Relaxed structures: InGa5N6

One point defect at a time was put into InGa5N6: Ga vacancy (site 5 of 5); In-on-Ga antisite (site 5 of 5). The perfect cell has 36 atoms. Its lattice was held, and the atoms relaxed.

A neutral Ga vacancy (site 5 of 5) in InGa5N6 (Cm), 36-atom cell, spin-polarized, relaxed in PBEsol (VASP):
35
Lattice="-5.9782 -4.8498 0.0038 5.9782 -4.8498 -0.0038 -2.0281 0 7.4491" pbc="T T T"
Ga 3.202 -6.459 0.374
Ga -2.759 -4.85 0.379
Ga 3.202 -3.241 0.374
Ga 0.424 -8.093 0.774
Ga 0.402 -4.85 0.815
Ga 0.424 -1.606 0.774
N -5.729 -4.85 1.822
N 0.254 -6.473 1.875
N 0.254 -3.227 1.875
N -2.351 -8.082 2.299
N -2.35 -4.85 2.299
N -2.351 -1.618 2.299
Ga 4.569 -4.85 2.816
Ga -1.414 -6.468 2.868
Ga -1.414 -3.232 2.868
In -4.229 -4.85 3.31
In 1.8 -6.449 3.357
In 1.8 -3.25 3.357
N -4.408 -6.463 4.638
N 1.47 -4.85 4.618
N -4.408 -3.236 4.638
N -6.912 -4.85 4.704
N -1.195 -6.468 4.847
N -1.195 -3.231 4.847
Ga -0.2 -8.067 5.431
Ga -0.2 -1.632 5.431
Ga -0.22 -4.85 5.45
Ga -2.911 -6.457 5.819
Ga -2.911 -3.243 5.819
N -3.035 -4.85 6.926
N -3.071 -7.912 7.025
N -3.071 -1.788 7.025
N -5.833 -6.463 7.36
N 0.132 -4.85 7.379
N -5.833 -3.236 7.36

A neutral In-on-Ga antisite (site 5 of 5) in InGa5N6 (Cm), 36-atom cell, relaxed in PBEsol (VASP):
36
Lattice="-5.9782 -4.8498 0.0038 5.9782 -4.8498 -0.0038 -2.0281 0 7.4491" pbc="T T T"
Ga 3.205 -6.486 0.402
Ga -2.759 -4.85 0.39
Ga 3.205 -3.214 0.402
Ga 0.418 -8.063 0.803
Ga 0.41 -4.85 0.798
Ga 0.418 -1.637 0.803
N -5.729 -4.85 1.831
N 0.229 -6.461 1.861
N 0.229 -3.239 1.861
N -2.347 -8.085 2.314
N -2.356 -4.85 2.308
N -2.347 -1.615 2.314
Ga 4.582 -4.85 2.833
Ga -1.422 -6.464 2.877
Ga -1.422 -3.236 2.877
In 1.761 -6.476 3.296
In -4.226 -4.85 3.323
In 1.761 -3.223 3.296
N 1.446 -4.85 4.544
N -4.381 -6.475 4.637
N -4.381 -3.224 4.637
N -7.004 -4.85 4.771
N -1.188 -6.477 4.855
N -1.188 -3.222 4.855
Ga -0.151 -8.065 5.42
Ga -0.231 -4.85 5.429
Ga -0.151 -1.635 5.42
Ga -2.9 -6.443 5.839
In 3.093 -4.85 5.817
Ga -2.9 -3.256 5.839
N -3.038 -4.85 6.926
N -3.058 -7.966 6.998
N -3.058 -1.734 6.998
N -5.836 -6.461 7.367
N 0.158 -4.85 7.366
N -5.836 -3.239 7.367
